Relaxed structures: Mo2IrNiSi2

Hydrostatic pressure was applied to Mo2IrNiSi2. The atoms and the lattice relaxed at each pressure.

Mo2IrNiSi2 (F-43m), at 2 GPa, relaxed in r2SCAN (VASP):
{"group": "F-43m", "cell": {"a": 11.356}, "sites": [["Ir", "16e", 0.1244, 0.1244, 0.6244], ["Mo", "4a", 0, 0, 0], ["Mo", "4b", 0, 0, 0.5], ["Mo", "24g", 0.0143, 0.25, 0.25], ["Ni", "16e", 0.1179, 0.1179, 0.1179], ["Si", "4c", 0.25, 0.25, 0.25], ["Si", "4d", 0.25, 0.25, 0.75], ["Si", "24f", 0, 0, 0.2423]]}

Mo2IrNiSi2 (F-43m), at 2 GPa, relaxed in PBEsol (VASP):
{"group": "F-43m", "cell": {"a": 11.309}, "sites": [["Ir", "16e", 0.1246, 0.1246, 0.1246], ["Mo", "4a", 0, 0, 0], ["Mo", "4b", 0, 0, 0.5], ["Mo", "24g", 0.0142, 0.25, 0.75], ["Ni", "16e", 0.1182, 0.1182, 0.6182], ["Si", "4c", 0.25, 0.25, 0.25], ["Si", "4d", 0.25, 0.25, 0.75], ["Si", "24f", 0, 0, 0.2574]]}

Mo2IrNiSi2 (F-43m), at 4 GPa, relaxed in r2SCAN (VASP):
{"group": "F-43m", "cell": {"a": 11.323}, "sites": [["Ir", "16e", 0.1256, 0.1256, 0.6256], ["Mo", "4c", 0.25, 0.25, 0.25], ["Mo", "4d", 0.25, 0.25, 0.75], ["Mo", "24f", 0, 0, 0.2355], ["Ni", "16e", 0.132, 0.132, 0.132], ["Si", "4a", 0, 0, 0], ["Si", "4b", 0, 0, 0.5], ["Si", "24g", 0.0077, 0.25, 0.25]]}

Mo2IrNiSi2 (F-43m), at 4 GPa, relaxed in PBEsol (VASP):
{"group": "F-43m", "cell": {"a": 11.276}, "sites": [["Ir", "16e", 0.1254, 0.1254, 0.8746], ["Mo", "4c", 0.25, 0.25, 0.25], ["Mo", "4d", 0.25, 0.25, 0.75], ["Mo", "24f", 0, 0, 0.2645], ["Ni", "16e", 0.1319, 0.1319, 0.3681], ["Si", "4a", 0, 0, 0], ["Si", "4b", 0, 0, 0.5], ["Si", "24g", 0.0074, 0.25, 0.25]]}

Mo2IrNiSi2 (F-43m), at 8 GPa, relaxed in r2SCAN (VASP):
{"group": "F-43m", "cell": {"a": 11.261}, "sites": [["Ir", "16e", 0.1245, 0.1245, 0.1245], ["Mo", "4a", 0, 0, 0], ["Mo", "4b", 0, 0, 0.5], ["Mo", "24g", 0.0151, 0.25, 0.75], ["Ni", "16e", 0.1179, 0.1179, 0.6179], ["Si", "4c", 0.25, 0.25, 0.25], ["Si", "4d", 0.25, 0.25, 0.75], ["Si", "24f", 0, 0, 0.2577]]}

Mo2IrNiSi2 (F-43m), at 8 GPa, relaxed in PBEsol (VASP):
{"group": "F-43m", "cell": {"a": 11.215}, "sites": [["Ir", "16e", 0.1253, 0.1253, 0.8747], ["Mo", "4c", 0.25, 0.25, 0.25], ["Mo", "4d", 0.25, 0.25, 0.75], ["Mo", "24f", 0, 0, 0.2648], ["Ni", "16e", 0.1319, 0.1319, 0.3681], ["Si", "4a", 0, 0, 0], ["Si", "4b", 0, 0, 0.5], ["Si", "24g", 0.0074, 0.25, 0.25]]}
